Relaxed structures: Mn2Zn5Ga

In Mn2Zn5Ga, every Zn atom was replaced by Mg, Ag or Cd. Each began in the structure of Mn2Zn5Ga, and the atoms and the lattice relaxed within its symmetry.

Mn2Zn5Ga (Pbam), spin-polarized, relaxed in r2SCAN+rVV10:
{"group": "Pbam", "cell": {"a": 5.374, "b": 10.748, "c": 3.774}, "sites": [["Ga", "2d", 0, 0.5, 0.5], ["Mn", "4g", 0.2366, 0.3789, 0], ["Zn", "2b", 0, 0, 0.5], ["Zn", "4g", 0.236, 0.1294, 0], ["Zn", "4h", 0.0129, 0.7525, 0.5]]}

Mn2Zn5Ga (Pbam), spin-polarized, relaxed in HSE06:
{"group": "Pbam", "cell": {"a": 5.581, "b": 11.069, "c": 3.911}, "sites": [["Ga", "2d", 0, 0.5, 0.5], ["Mn", "4g", 0.2429, 0.378, 0], ["Zn", "2b", 0, 0, 0.5], ["Zn", "4g", 0.2414, 0.1287, 0], ["Zn", "4h", 0.006, 0.751, 0.5]]}

Mn2Mg5Ga (Pbam), spin-polarized, relaxed in PBEsol:
{"group": "Pbam", "cell": {"a": 5.923, "b": 11.825, "c": 4.06}, "sites": [["Ga", "2d", 0, 0.5, 0.5], ["Mg", "2b", 0, 0, 0.5], ["Mg", "4g", 0.2444, 0.1243, 0], ["Mg", "4h", 0.0111, 0.7464, 0.5], ["Mn", "4g", 0.2301, 0.384, 0]]}

Mn2Mg5Ga (Pbam), spin-polarized, relaxed in r2SCAN+rVV10:
{"group": "Pbam", "cell": {"a": 6.013, "b": 12.005, "c": 4.151}, "sites": [["Ga", "2d", 0, 0.5, 0.5], ["Mg", "2b", 0, 0, 0.5], ["Mg", "4g", 0.2475, 0.6235, 0], ["Mg", "4h", 0.0008, 0.7443, 0.5], ["Mn", "4g", 0.2417, 0.3811, 0]]}

Mn2Mg5Ga (Pbam), spin-polarized, relaxed in HSE06:
{"group": "Pbam", "cell": {"a": 6.113, "b": 12.183, "c": 4.295}, "sites": [["Ga", "2d", 0, 0.5, 0.5], ["Mg", "2b", 0, 0, 0.5], ["Mg", "4g", 0.2406, 0.1256, 0], ["Mg", "4h", 0.0125, 0.7441, 0.5], ["Mn", "4g", 0.2315, 0.3822, 0]]}

Mn2Ag5Ga (Pbam), spin-polarized, not the ground state, relaxed in PBEsol:
{"group": "Pbam", "cell": {"a": 5.604, "b": 11.162, "c": 4.103}, "sites": [["Ag", "2b", 0, 0, 0.5], ["Ag", "4g", 0.2138, 0.1308, 0], ["Ag", "4h", 0.0374, 0.7454, 0.5], ["Ga", "2d", 0, 0.5, 0.5], ["Mn", "4g", 0.2143, 0.3844, 0]]}

Mn2Ag5Ga (Pbam), spin-polarized, not the ground state, relaxed in r2SCAN+rVV10:
{"group": "Pbam", "cell": {"a": 5.662, "b": 11.288, "c": 4.135}, "sites": [["Ag", "2b", 0, 0, 0.5], ["Ag", "4g", 0.2158, 0.1305, 0], ["Ag", "4h", 0.0337, 0.7447, 0.5], ["Ga", "2d", 0, 0.5, 0.5], ["Mn", "4g", 0.2179, 0.383, 0]]}

Mn2Ag5Ga (Pbam), spin-polarized, not the ground state, relaxed in HSE06:
{"group": "Pbam", "cell": {"a": 5.816, "b": 11.557, "c": 4.16}, "sites": [["Ag", "2b", 0, 0, 0.5], ["Ag", "4g", 0.2483, 0.1235, 0], ["Ag", "4h", 0.0005, 0.2559, 0.5], ["Ga", "2d", 0, 0.5, 0.5], ["Mn", "4g", 0.2487, 0.8748, 0]]}

Mn2Cd5Ga (Pbam), spin-polarized, relaxed in PBEsol:
{"group": "Pbam", "cell": {"a": 5.859, "b": 11.736, "c": 4.097}, "sites": [["Cd", "2b", 0, 0, 0.5], ["Cd", "4g", 0.2269, 0.1306, 0], ["Cd", "4h", 0.0283, 0.7514, 0.5], ["Ga", "2d", 0, 0.5, 0.5], ["Mn", "4g", 0.2102, 0.3894, 0]]}

Mn2Cd5Ga (Pbam), spin-polarized, relaxed in r2SCAN+rVV10:
{"group": "Pbam", "cell": {"a": 5.977, "b": 11.956, "c": 4.145}, "sites": [["Cd", "2b", 0, 0, 0.5], ["Cd", "4g", 0.231, 0.1301, 0], ["Cd", "4h", 0.0228, 0.7511, 0.5], ["Ga", "2d", 0, 0.5, 0.5], ["Mn", "4g", 0.2168, 0.3876, 0]]}

Mn2Cd5Ga (Pbam), spin-polarized, relaxed in HSE06:
{"group": "Pbam", "cell": {"a": 6.166, "b": 12.29, "c": 4.238}, "sites": [["Cd", "2b", 0, 0, 0.5], ["Cd", "4g", 0.2399, 0.1281, 0], ["Cd", "4h", 0.0144, 0.7514, 0.5], ["Ga", "2d", 0, 0.5, 0.5], ["Mn", "4g", 0.2256, 0.3846, 0]]}

Mn2Cd5Ga (Pbam), held on the lattice of Mn2Zn5Ga, spin-polarized, relaxed in r2SCAN:
{"group": "Pbam", "cell": {"a": 5.402, "b": 10.802, "c": 3.79}, "sites": [["Cd", "2b", 0, 0, 0.5], ["Cd", "4g", 0.2344, 0.1279, 0], ["Cd", "4h", 0.0205, 0.7496, 0.5], ["Ga", "2d", 0, 0.5, 0.5], ["Mn", "4g", 0.2226, 0.3845, 0]]}

Mn2Cd5Ga (Pbam), held on the lattice of Mn2Zn5Ga, spin-polarized, relaxed in PBEsol:
{"group": "Pbam", "cell": {"a": 5.327, "b": 10.648, "c": 3.707}, "sites": [["Cd", "2b", 0, 0, 0.5], ["Cd", "4g", 0.2363, 0.1278, 0], ["Cd", "4h", 0.0178, 0.7495, 0.5], ["Ga", "2d", 0, 0.5, 0.5], ["Mn", "4g", 0.2246, 0.3844, 0]]}

Mn2Cd5Ga (Pbam), held on the lattice of Mn2Zn5Ga, spin-polarized, relaxed in r2SCAN+rVV10:
{"group": "Pbam", "cell": {"a": 5.374, "b": 10.748, "c": 3.774}, "sites": [["Cd", "2b", 0, 0, 0.5], ["Cd", "4g", 0.2345, 0.1279, 0], ["Cd", "4h", 0.0202, 0.7495, 0.5], ["Ga", "2d", 0, 0.5, 0.5], ["Mn", "4g", 0.223, 0.3843, 0]]}

Mn2Cd5Ga (Pbam), held on the lattice of Mn2Zn5Ga, spin-polarized, relaxed in HSE06:
{"group": "Pbam", "cell": {"a": 5.576, "b": 11.077, "c": 3.913}, "sites": [["Cd", "2b", 0, 0, 0.5], ["Cd", "4g", 0.2394, 0.1274, 0], ["Cd", "4h", 0.0131, 0.7489, 0.5], ["Ga", "2d", 0, 0.5, 0.5], ["Mn", "4g", 0.2292, 0.3828, 0]]}
